Relaxed structures: BiSeO

Hydrostatic pressure was applied to BiSeO. The atoms and the lattice relaxed at each pressure.

BiSeO (I4/mmm), relaxed in HSE06 (VASP):
{"group": "I4/mmm", "cell": {"a": 3.979, "c": 15.518}, "sites": [["Bi", "4e", 0, 0, 0.1696], ["O", "4d", 0, 0.5, 0.25], ["Se", "4e", 0, 0, 0.4248]]}

BiSeO (I4/mmm), relaxed in r2SCAN (VASP):
{"group": "I4/mmm", "cell": {"a": 3.998, "c": 15.531}, "sites": [["Bi", "4e", 0, 0, 0.1691], ["O", "4d", 0, 0.5, 0.25], ["Se", "4e", 0, 0, 0.4245]]}

BiSeO (I4/mmm), at 2 GPa, relaxed in HSE06 (VASP):
{"group": "I4/mmm", "cell": {"a": 3.953, "c": 15.351}, "sites": [["Bi", "4e", 0, 0, 0.1686], ["O", "4d", 0, 0.5, 0.25], ["Se", "4e", 0, 0, 0.4244]]}

BiSeO (I4/mmm), at 2 GPa, relaxed in PBEsol (VASP):
{"group": "I4/mmm", "cell": {"a": 3.95, "c": 15.201}, "sites": [["Bi", "4e", 0, 0, 0.167], ["O", "4d", 0, 0.5, 0.25], ["Se", "4e", 0, 0, 0.4229]]}

BiSeO (I4/mmm), at 2 GPa, relaxed in r2SCAN (VASP):
{"group": "I4/mmm", "cell": {"a": 3.971, "c": 15.359}, "sites": [["Bi", "4e", 0, 0, 0.1681], ["O", "4d", 0, 0.5, 0.25], ["Se", "4e", 0, 0, 0.4241]]}

BiSeO (I4/mmm), at 4 GPa, relaxed in HSE06 (VASP):
{"group": "I4/mmm", "cell": {"a": 3.929, "c": 15.192}, "sites": [["Bi", "4e", 0, 0, 0.1676], ["O", "4d", 0, 0.5, 0.25], ["Se", "4e", 0, 0, 0.4239]]}

BiSeO (I4/mmm), at 4 GPa, relaxed in PBEsol (VASP):
{"group": "I4/mmm", "cell": {"a": 3.927, "c": 15.035}, "sites": [["Bi", "4e", 0, 0, 0.1659], ["O", "4d", 0, 0.5, 0.25], ["Se", "4e", 0, 0, 0.4224]]}

BiSeO (I4/mmm), at 4 GPa, relaxed in r2SCAN (VASP):
{"group": "I4/mmm", "cell": {"a": 3.947, "c": 15.199}, "sites": [["Bi", "4e", 0, 0, 0.1671], ["O", "4d", 0, 0.5, 0.25], ["Se", "4e", 0, 0, 0.4236]]}

BiSeO (I4/mmm), at 6 GPa, relaxed in HSE06 (VASP):
{"group": "I4/mmm", "cell": {"a": 3.909, "c": 15.049}, "sites": [["Bi", "4e", 0, 0, 0.1668], ["O", "4d", 0, 0.5, 0.25], ["Se", "4e", 0, 0, 0.4235]]}

BiSeO (I4/mmm), at 6 GPa, relaxed in PBEsol (VASP):
{"group": "I4/mmm", "cell": {"a": 3.907, "c": 14.881}, "sites": [["Bi", "4e", 0, 0, 0.165], ["O", "4d", 0, 0.5, 0.25], ["Se", "4e", 0, 0, 0.422]]}

BiSeO (I4/mmm), at 6 GPa, relaxed in r2SCAN (VASP):
{"group": "I4/mmm", "cell": {"a": 3.926, "c": 15.051}, "sites": [["Bi", "4e", 0, 0, 0.1662], ["O", "4d", 0, 0.5, 0.25], ["Se", "4e", 0, 0, 0.4232]]}
